Relaxed structures: CdHg4S2Se3

Films of CdHg4S2Se3 with (100) faces were cut to different thicknesses. Each has the bulk's composition, and bare surfaces. Indices refer to the conventional cell of the ordered crystal (Imm2). On the tetragonal axes of the simpler crystal in which S and Se aren't told apart, (100) is of the type {100}. The in-plane lattice was held at the bulk's, and all atoms relaxed.

The (100) surface of CdHg4S2Se3 (Imm2), 4.3 Å film, relaxed in r2SCAN:
20
Lattice="30.2057 0 0 0 4.3034 0 0 0 15.1328" pbc="T T F"
Se 28.919 0 6.069
Se 10.931 0 6.168
Se 16.671 0 6.198
S 4.685 0 6.495
S 22.952 0 6.566
Hg 17.838 2.152 7.121
Cd 29.963 2.152 7.097
Hg 5.765 2.152 7.229
Hg 11.983 2.152 7.243
Hg 23.975 2.152 7.389
Hg 8.872 0 7.744
Hg 20.868 0 7.904
Hg 27.086 0 7.89
Hg 2.735 0 8.012
Cd 14.86 0 8.036
S 7.85 2.152 8.566
S 19.787 2.152 8.638
Se 1.568 2.152 8.935
Se 26.034 2.152 8.965
Se 13.817 2.152 9.063

The (100) surface of CdHg4S2Se3 (Imm2), 4.3 Å film, relaxed in PBEsol:
20
Lattice="29.9626 0 0 0 4.2666 0 0 0 15.1328" pbc="T T F"
Se 28.691 0 6.075
Se 10.841 0 6.181
Se 16.54 0 6.197
S 4.642 0 6.494
S 22.76 0 6.572
Hg 17.697 2.133 7.122
Cd 29.729 2.133 7.105
Hg 5.715 2.133 7.221
Hg 11.893 2.133 7.245
Hg 23.778 2.133 7.383
Hg 8.796 0 7.75
Hg 20.696 0 7.912
Hg 26.874 0 7.888
Hg 2.716 0 8.011
Cd 14.748 0 8.028
S 7.778 2.133 8.561
S 19.623 2.133 8.639
Se 1.559 2.133 8.936
Se 25.822 2.133 8.952
Se 13.71 2.133 9.058

The (100) surface of CdHg4S2Se3 (Imm2), 6.4 Å film, relaxed in r2SCAN:
30
Lattice="30.2057 0 0 0 4.3034 0 0 0 17.2656" pbc="T T F"
Se 10.47 0 6.262
Se 16.697 0 6.314
Se 28.706 0 6.255
S 4.664 0 6.404
S 22.637 0 6.383
Hg 5.804 2.152 6.942
Hg 11.768 2.152 6.91
Hg 23.791 2.152 6.906
Cd 29.993 2.152 6.871
Hg 17.986 2.152 6.97
Hg 3.384 0 8.633
Hg 9.241 0 8.633
Cd 15.381 0 8.633
Hg 21.411 0 8.633
Hg 27.486 0 8.633
Se 1.728 2.152 8.633
S 7.71 2.152 8.633
Se 13.767 2.152 8.633
S 19.897 2.152 8.633
Se 25.804 2.152 8.633
Hg 5.804 2.152 10.324
Hg 17.986 2.152 10.296
Hg 11.768 2.152 10.355
Hg 23.791 2.152 10.359
Cd 29.993 2.152 10.395
S 4.664 0 10.862
S 22.637 0 10.883
Se 10.47 0 11.003
Se 16.697 0 10.951
Se 28.706 0 11.01

The (100) surface of CdHg4S2Se3 (Imm2), 6.4 Å film, relaxed in PBEsol:
30
Lattice="29.9626 0 0 0 4.2666 0 0 0 17.2656" pbc="T T F"
Se 10.389 0 6.281
Se 16.562 0 6.323
Se 28.466 0 6.27
S 4.625 0 6.421
S 22.451 0 6.4
Hg 11.68 2.133 6.937
Hg 23.595 2.133 6.932
Cd 29.745 2.133 6.901
Hg 5.755 2.133 6.97
Hg 17.839 2.133 6.994
Hg 3.355 0 8.633
Hg 9.164 0 8.633
Cd 15.271 0 8.633
Hg 21.231 0 8.633
Hg 27.261 0 8.633
Se 1.722 2.133 8.633
S 7.658 2.133 8.633
Se 13.673 2.133 8.633
S 19.742 2.133 8.633
Se 25.602 2.133 8.633
Hg 5.755 2.133 10.295
Hg 11.68 2.133 10.329
Hg 17.839 2.133 10.272
Hg 23.595 2.133 10.334
Cd 29.745 2.133 10.365
S 4.625 0 10.845
Se 16.562 0 10.943
S 22.451 0 10.866
Se 10.389 0 10.984
Se 28.466 0 10.996
